Relaxed structures: WMo3Se2Te6

In WMo3Se2Te6, every Mo atom was replaced by Ti or Re. Each began in the structure of WMo3Se2Te6, and the atoms and the lattice relaxed within its symmetry.

WTi3Se2Te6 (P3m1), relaxed in rev-vdW-DF2 (VASP):
{"group": "P3m1", "cell": {"a": 3.611, "c": 27.044}, "sites": [["Se", "1a", 0, 0, 0.064], ["Se", "1a", 0, 0, 0.5618], ["Te", "1a", 0, 0, 0.1884], ["Te", "1a", 0, 0, 0.6865], ["Te", "1b", "1/3", "2/3", 0.3103], ["Te", "1b", "1/3", "2/3", 0.4429], ["Te", "1b", "1/3", "2/3", 0.8109], ["Te", "1b", "1/3", "2/3", 0.9455], ["Ti", "1a", 0, 0, 0.8781], ["Ti", "1b", "1/3", "2/3", 0.1186], ["Ti", "1b", "1/3", "2/3", 0.6166], ["W", "1a", 0, 0, 0.3765]]}

WRe3Se2Te6 (P3m1), spin-polarized, unstable to distortion according to a learned potential, relaxed in rev-vdW-DF2 (VASP):
{"group": "P3m1", "cell": {"a": 3.552, "c": 26.712}, "sites": [["Re", "1a", 0, 0, 0.8771], ["Re", "1b", "1/3", "2/3", 0.1173], ["Re", "1b", "1/3", "2/3", 0.6219], ["Se", "1a", 0, 0, 0.0613], ["Se", "1a", 0, 0, 0.5661], ["Te", "1a", 0, 0, 0.1828], ["Te", "1a", 0, 0, 0.6882], ["Te", "1b", "1/3", "2/3", 0.3092], ["Te", "1b", "1/3", "2/3", 0.4452], ["Te", "1b", "1/3", "2/3", 0.8113], ["Te", "1b", "1/3", "2/3", 0.9425], ["W", "1a", 0, 0, 0.3771]]}

WTi3Se2Te6 (P3m1), held on the lattice of WMo3Se2Te6, relaxed in rev-vdW-DF2 (VASP):
{"group": "P3m1", "cell": {"a": 3.476, "c": 27.602}, "sites": [["Se", "1a", 0, 0, 0.0628], ["Se", "1a", 0, 0, 0.5607], ["Te", "1a", 0, 0, 0.1886], ["Te", "1a", 0, 0, 0.6864], ["Te", "1b", "1/3", "2/3", 0.3112], ["Te", "1b", "1/3", "2/3", 0.4451], ["Te", "1b", "1/3", "2/3", 0.8092], ["Te", "1b", "1/3", "2/3", 0.946], ["Ti", "1a", 0, 0, 0.8774], ["Ti", "1b", "1/3", "2/3", 0.1183], ["Ti", "1b", "1/3", "2/3", 0.6161], ["W", "1a", 0, 0, 0.3782]]}
